Tetragonal CsRbSnI2Br4 from first principles

CsRbSnI2Br4 was derived from CsRbSnI6 (F-43m; itself made from Cs2SnI6 by substitution) by replacing 66.7% of the I by Br in an ordered pattern.

GPAW relaxed the cell in PBEsol, with GPAW's PBE PAW data sets, plane waves to 550 eV, Gaussian smearing of 0.02 eV. That geometry also served for the hybrid HSE06 (VASP). A copy was also relaxed with the machine-learned potential PET-OMAD-S.

Computing times, on virtual CPUs of a shared server
Method | k-points | One run
PBEsol (GPAW) | 4×4×4 | 2.8 min on 2 CPUs
revTPSS (VASP) | 4×4×4 | not given
HSE06 (VASP) | 2×2×2 | not given
PET-OMAD-S | n/a | under 1 s on 1 CPU
One run is the wall time to compute the 9-atom cell from scratch, at fixed geometry with those k-points, plus any analysis of its bands, orbitals and charges, which differs between methods.

Spin-orbit coupling is left out of the properties listed below, though the crystal holds I. The formation energy's elemental references include the Br2 molecule and the I2 molecule.

Method | Band gap (eV) | Formation energy (eV/atom) | Volume per atom (Å³) | Harmonic-mean electron mass (m_e)
PBEsol | 0.57 | −1.301 | 37.23 | 0.267
HSE06 | 1.57 | n/a | n/a | n/a
PET-OMAD-S | n/a | −1.256 | 37.13 | n/a

In PBEsol the gap is direct; the valence edge is mainly I p and Br p; the conduction edge is mainly Sn s and Br p. RevTPSS in the program VASP disagrees on the volume per atom, giving 40.13 Å³.

At 0 K, PBEsol finds a vibration that is very soft or unstable. Its PBEsol energy of mixing from CsRbSnI6 and CsRbSnBr6 in the F-43m structure is +7 meV/atom.

The crystal is tetragonal (I-4m2). Its primitive cell in extended XYZ format, in Å:
9
Lattice="0 0 -7.8432 -0.0576 6.7109 -3.9216 6.3463 2.1826 -3.9216" pbc="T T T"
Rb 1.572 2.223 -3.922
Sn 0 0 0
I 4.651 6.578 -7.843
I 1.637 2.315 -7.843
Br 1.463 5.635 -9.902
Br 4.825 3.258 -5.785
Br 1.463 5.635 -5.785
Br 4.825 3.258 -9.902
Cs 4.717 6.67 -11.765